Relaxed structures: LiMgGa2Ge2

In LiMgGa2Ge2, every Li atom was replaced by Na, Zn or Ag. Each began in the structure of LiMgGa2Ge2, and the atoms and the lattice relaxed within its symmetry.

ZnMgGa2Ge2 (P3m1), held on the lattice of LiMgGa2Ge2, relaxed in PBEsol (GPAW):
{"group": "P3m1", "cell": {"a": 4.386, "c": 6.547}, "sites": [["Ga", "1b", "1/3", "2/3", 0.9478], ["Ga", "1c", "2/3", "1/3", 0.461], ["Ge", "1b", "1/3", "2/3", 0.5552], ["Ge", "1c", "2/3", "1/3", 0.0512], ["Mg", "1a", 0, 0, 0.2443], ["Zn", "1a", 0, 0, 0.7404]]}
